Relaxed structures: LiAg2Sn

In LiAg2Sn, one Sn atom in 8 was replaced by In or Hf. All runs used one cell of 32 atoms, in which the atoms and the lattice relaxed.

In substituting for Sn in LiAg2Sn (Fm-3m), 1 in 8, relaxed in r2SCAN:
{"group": "Fm-3m", "cell": {"a": 13.229}, "sites": [["Ag", "32f", 0.1242, 0.1242, 0.1242], ["Ag", "32f", 0.1251, 0.1251, 0.3749], ["In", "4a", 0, 0, 0], ["Li", "8c", 0.25, 0.25, 0.25], ["Li", "24e", 0, 0, 0.2506], ["Sn", "4b", 0, 0, 0.5], ["Sn", "24d", 0, 0.25, 0.25]]}

In substituting for Sn in LiAg2Sn (Fm-3m), 1 in 8, relaxed in PBEsol:
{"group": "Fm-3m", "cell": {"a": 13.092}, "sites": [["Ag", "32f", 0.1244, 0.1244, 0.1244], ["Ag", "32f", 0.1251, 0.1251, 0.3749], ["In", "4a", 0, 0, 0], ["Li", "8c", 0.25, 0.25, 0.25], ["Li", "24e", 0, 0, 0.2502], ["Sn", "4b", 0, 0, 0.5], ["Sn", "24d", 0, 0.25, 0.25]]}

Hf substituting for Sn in LiAg2Sn (Fm-3m), 1 in 8, relaxed in r2SCAN:
{"group": "Fm-3m", "cell": {"a": 13.262}, "sites": [["Ag", "32f", 0.1229, 0.1229, 0.1229], ["Ag", "32f", 0.1251, 0.1251, 0.3749], ["Hf", "4a", 0, 0, 0], ["Li", "8c", 0.25, 0.25, 0.25], ["Li", "24e", 0, 0, 0.2515], ["Sn", "4b", 0, 0, 0.5], ["Sn", "24d", 0, 0.25, 0.25]]}

Hf substituting for Sn in LiAg2Sn (Fm-3m), 1 in 8, relaxed in PBEsol:
{"group": "Fm-3m", "cell": {"a": 13.127}, "sites": [["Ag", "32f", 0.1232, 0.1232, 0.1232], ["Ag", "32f", 0.1251, 0.1251, 0.3749], ["Hf", "4a", 0, 0, 0], ["Li", "8c", 0.25, 0.25, 0.25], ["Li", "24e", 0, 0, 0.2514], ["Sn", "4b", 0, 0, 0.5], ["Sn", "24d", 0, 0.25, 0.25]]}
